Relaxed structures: Ba2Au5Ge3

One point defect at a time was put into Ba2Au5Ge3: Au vacancy (site 3 of 4); Au vacancy (site 4 of 4); Ar interstitial. The perfect cell has 30 atoms. Its lattice was held, and the atoms relaxed.

A neutral Au vacancy (site 3 of 4) in Ba2Au5Ge3 (P-4m2), 30-atom cell, relaxed in r2SCAN:
{"group": "C222", "cell": {"a": 6.705, "b": 20.114, "c": 10.517}, "sites": [["Au", "2a", 0, 0, 0], ["Au", "2b", 0, 0.5, 0], ["Au", "4g", 0, 0.1621, 0], ["Au", "4g", 0, 0.3375, 0], ["Au", "4h", 0, 0.1742, 0.5], ["Au", "4k", 0.25, 0.25, 0.1389], ["Au", "8l", 0.2492, 0.0812, 0.8505], ["Ba", "4k", 0.25, 0.25, 0.7619], ["Ba", "8l", 0.2445, 0.4167, 0.2452], ["Ge", "2d", 0, 0, 0.5], ["Ge", "4h", 0, 0.3428, 0.5], ["Ge", "4k", 0.25, 0.25, 0.3801], ["Ge", "8l", 0.2253, 0.0874, 0.6141]]}

A neutral Au vacancy (site 3 of 4) in Ba2Au5Ge3 (P-4m2), 30-atom cell, relaxed in PBEsol:
{"group": "C222", "cell": {"a": 6.585, "b": 19.755, "c": 10.531}, "sites": [["Au", "2a", 0, 0, 0], ["Au", "2b", 0, 0.5, 0], ["Au", "4g", 0, 0.1532, 0], ["Au", "4g", 0, 0.3467, 0], ["Au", "4h", 0, 0.3204, 0.5], ["Au", "4k", 0.25, 0.25, 0.8809], ["Au", "8l", 0.2481, 0.4216, 0.1583], ["Ba", "4k", 0.25, 0.25, 0.2253], ["Ba", "8l", 0.2428, 0.0832, 0.7479], ["Ge", "2c", 0, 0.5, 0.5], ["Ge", "4h", 0, 0.1696, 0.5], ["Ge", "4k", 0.25, 0.25, 0.6387], ["Ge", "8l", 0.2298, 0.4106, 0.3925]]}

A neutral Au vacancy (site 4 of 4) in Ba2Au5Ge3 (P-4m2), 30-atom cell, relaxed in r2SCAN:
29
Lattice="-4.7409 -4.7409 0 -9.4819 4.7409 0 0 0 -10.5171" pbc="T T T"
Au -11.852 0 -9.038
Au -7.111 0.016 -9.035
Au -2.37 -0.016 -9.035
Ba -4.708 -2.429 -8.058
Ba -9.515 -2.312 -8.058
Ba -9.482 2.37 -7.824
Ge -11.852 0 -6.503
Ge -7.063 -0.025 -6.518
Ge -2.419 0.025 -6.518
Ge -9.448 0.042 -5.292
Ge -9.516 4.699 -5.292
Au -7.111 -2.37 -5.233
Au -2.396 -2.345 -5.221
Ge -4.741 0 -5.223
Au -7.086 2.345 -5.221
Ge -4.745 -2.443 -3.971
Ge -9.477 -2.298 -3.971
Ge -9.482 2.37 -3.992
Ba -11.852 0 -2.555
Ba -7.099 0.009 -2.519
Ba -2.383 -0.009 -2.519
Au -4.637 -2.5 -1.394
Au -9.586 -2.241 -1.394
Au -4.741 0 -0.05
Au -9.479 0.352 -0.057
Au -11.551 2.366 -0.056
Au -7.413 2.375 -0.056
Au -9.485 4.389 -0.057
Au -7.111 -2.37 -0.034

A neutral Au vacancy (site 4 of 4) in Ba2Au5Ge3 (P-4m2), 30-atom cell, relaxed in PBEsol:
29
Lattice="-4.6562 -4.6562 0 -9.3124 4.6562 0 0 0 -10.5312" pbc="T T T"
Au -11.641 0 -9.065
Au -6.987 0.015 -9.058
Au -2.325 -0.015 -9.058
Ba -4.622 -2.385 -8.076
Ba -9.347 -2.271 -8.076
Ba -9.312 2.328 -7.835
Ge -6.941 -0.023 -6.552
Ge -2.371 0.023 -6.552
Ge -11.641 0 -6.538
Ge -9.281 0.026 -5.291
Ge -0.031 -0.026 -5.291
Au -6.984 -2.328 -5.236
Au -2.351 -2.305 -5.237
Ge -4.656 0 -5.226
Au -6.962 2.305 -5.237
Ge -9.312 2.328 -3.958
Ge -4.658 -2.382 -3.933
Ge -9.311 -2.274 -3.933
Ba -11.641 0 -2.56
Ba -6.973 0.008 -2.515
Ba -2.34 -0.008 -2.515
Au -4.547 -2.464 -1.374
Au -9.421 -2.193 -1.374
Au -4.656 0 -0.054
Au -9.31 0.35 -0.072
Au -11.341 2.327 -0.067
Au -7.284 2.33 -0.067
Au -9.315 4.307 -0.072
Au -6.984 -2.328 -0.035

A neutral Ar interstitial in Ba2Au5Ge3 (P-4m2), 30-atom cell, relaxed in r2SCAN:
31
Lattice="-4.7409 -4.7409 0 -9.4819 4.7409 0 0 0 -10.5171" pbc="T T T"
Au -2.49 -1.856 -10.497
Au -9.476 -0.311 -10.451
Au -0.345 0.117 -10.468
Au -7.135 -2.525 -10.364
Au -4.559 0.222 -10.429
Au -12.04 0.009 -9.183
Au -7.02 -0.022 -9.112
Au -2.432 0.149 -8.545
Ba -9.693 2.238 -8.354
Ba -4.647 -2.37 -8.008
Ba -9.509 -2.299 -7.787
Ge -12.011 -0.261 -6.674
Ge -6.818 -0.136 -6.624
Ge -2.305 -0.294 -6.158
Au -7.946 2.014 -5.942
Au -6.674 -2.412 -5.396
Ge -9.618 0.045 -5.279
Ge -4.675 0.24 -5.17
Ge -9.389 4.374 -5.159
Au -12.077 1.852 -5.136
Ge -8.814 -2.22 -4.19
Ge -4.668 -2.03 -3.931
Ge -9.872 2.108 -3.818
Ar -6.865 2.798 -3.499
Ba -2.196 0.039 -2.674
Ba -7.09 -0.014 -2.361
Ba -12.092 0.455 -1.996
Au -9.181 -2.447 -1.726
Au -4.88 -2.138 -1.412
Au -9.412 2.32 -1.248
Au -6.786 2.353 -0.057

A neutral Ar interstitial in Ba2Au5Ge3 (P-4m2), 30-atom cell, relaxed in PBEsol:
31
Lattice="-4.6562 -4.6562 0 -9.3124 4.6562 0 0 0 -10.5312" pbc="T T T"
Au -2.44 -1.844 -10.496
Au -9.267 -0.332 -10.477
Au -0.373 0.118 -10.482
Au -7.072 -2.46 -10.367
Au -4.499 0.228 -10.445
Au -11.799 0.053 -9.261
Au -6.902 -0.016 -9.065
Au -2.403 0.144 -8.547
Ba -9.48 2.206 -8.38
Ba -4.578 -2.32 -8.06
Ba -9.365 -2.294 -7.776
Ge -11.772 -0.234 -6.755
Ge -6.81 -0.225 -6.585
Ge -2.34 -0.403 -6.176
Au -7.789 2.042 -5.954
Au -6.486 -2.55 -5.408
Ge -9.436 0.084 -5.313
Ge -4.666 0.204 -5.174
Ge -9.216 4.532 -5.172
Au -11.81 1.808 -5.127
Ge -8.632 -2.158 -4.245
Ge -4.575 -2.028 -3.856
Ge -9.643 2.176 -3.801
Ar -6.706 2.775 -3.546
Ba -2.186 0.016 -2.652
Ba -6.954 0.003 -2.368
Ba -11.859 0.436 -1.99
Au -9.016 -2.407 -1.784
Au -4.814 -2.12 -1.36
Au -9.222 2.278 -1.222
Au -6.625 2.288 -0.046
